Relaxed structures: MgCdAsCl

Films of MgCdAsCl with (11-20) faces were cut to different thicknesses. Each has the bulk's composition, and bare surfaces. Indices refer to the conventional cell of the ordered crystal (P3m1). The in-plane lattice was held at the bulk's, and all atoms relaxed.

MgCdAsCl (P3m1), relaxed in r2SCAN (VASP):
{"group": "P3m1", "cell": {"a": 4.407, "c": 6.667}, "sites": [["As", "1b", "1/3", "2/3", 0.9079], ["Cd", "1b", "1/3", "2/3", 0.5337], ["Cl", "1a", 0, 0, 0.3507], ["Mg", "1a", 0, 0, 0.9577]]}

The (11-20) surface of MgCdAsCl (P3m1), 4.4 Å film, relaxed in r2SCAN (VASP):
8
Lattice="6.6669 0 0 0 7.633 0 0 0 15.2088" pbc="T T F"
As 0.696 3.935 6.018
Cd 2.994 4.108 6.886
Cl 4.47 6.333 6.871
Mg 0.173 5.979 7.444
Mg 0.173 2.163 7.765
Cd 2.994 0.291 8.322
Cl 4.47 2.516 8.338
As 0.696 0.118 9.191

The (11-20) surface of MgCdAsCl (P3m1), 4.4 Å film, relaxed in PBEsol (VASP):
8
Lattice="6.5348 0 0 0 7.6525 0 0 0 15.2088" pbc="T T F"
As 0.667 3.952 5.985
Cl 4.364 6.356 6.839
Cd 2.944 4.109 6.906
Mg 0.194 5.989 7.463
Mg 0.194 2.163 7.746
Cd 2.944 0.283 8.302
Cl 4.364 2.53 8.37
As 0.667 0.126 9.224

The (11-20) surface of MgCdAsCl (P3m1), 6.6 Å film, relaxed in r2SCAN (VASP):
12
Lattice="6.6669 0 0 0 7.633 0 0 0 17.4176" pbc="T T F"
As 0.643 3.581 6.241
Cd 2.962 4.201 6.797
Cl 4.424 6.367 6.757
Mg 0.162 5.952 6.967
As 0.705 0.094 8.709
Cd 3.203 0.191 8.709
Cl 4.388 2.615 8.709
Mg 0.322 2.695 8.709
Mg 0.162 5.952 10.45
Cd 2.962 4.201 10.62
Cl 4.424 6.367 10.661
As 0.643 3.581 11.177

The (11-20) surface of MgCdAsCl (P3m1), 6.6 Å film, relaxed in PBEsol (VASP):
12
Lattice="6.5348 0 0 0 7.6525 0 0 0 17.4176" pbc="T T F"
As 0.625 3.569 6.219
Cd 2.922 4.214 6.825
Cl 4.312 6.393 6.756
Mg 0.185 5.95 6.976
As 0.647 0.114 8.709
Cd 3.141 0.186 8.709
Cl 4.285 2.627 8.709
Mg 0.346 2.736 8.709
Mg 0.185 5.95 10.441
Cd 2.922 4.214 10.593
Cl 4.312 6.393 10.662
As 0.625 3.569 11.199

The (11-20) surface of MgCdAsCl (P3m1), 8.8 Å film, relaxed in r2SCAN (VASP):
16
Lattice="6.6669 0 0 0 7.633 0 0 0 19.6265" pbc="T T F"
As 0.574 4.014 6.042
Cd 2.93 4.176 6.738
Cl 4.499 6.162 7.504
Mg 0.244 5.648 8.036
Mg 0.265 2.556 8.142
Cl 4.366 2.494 8.461
Cd 3.139 0.121 9.01
As 0.65 0.271 9.255
As 0.65 4.088 10.371
Cd 3.139 3.938 10.616
Cl 4.366 6.311 11.165
Mg 0.265 6.372 11.484
Mg 0.244 1.832 11.591
Cl 4.499 2.346 12.122
Cd 2.93 0.36 12.888
As 0.574 0.198 13.585

The (11-20) surface of MgCdAsCl (P3m1), 8.8 Å film, relaxed in PBEsol (VASP):
16
Lattice="6.5348 0 0 0 7.6525 0 0 0 19.6265" pbc="T T F"
As 0.561 4.019 6.017
Cd 2.883 4.203 6.803
Cl 4.411 6.224 7.441
Mg 0.252 5.642 8.04
Mg 0.287 2.55 8.12
Cl 4.263 2.507 8.501
Cd 3.08 0.101 8.996
As 0.601 0.263 9.265
As 0.601 4.089 10.362
Cd 3.08 3.928 10.631
Cl 4.263 6.333 11.125
Mg 0.287 6.376 11.507
Mg 0.252 1.815 11.587
Cl 4.411 2.398 12.186
Cd 2.883 0.376 12.823
As 0.561 0.193 13.609
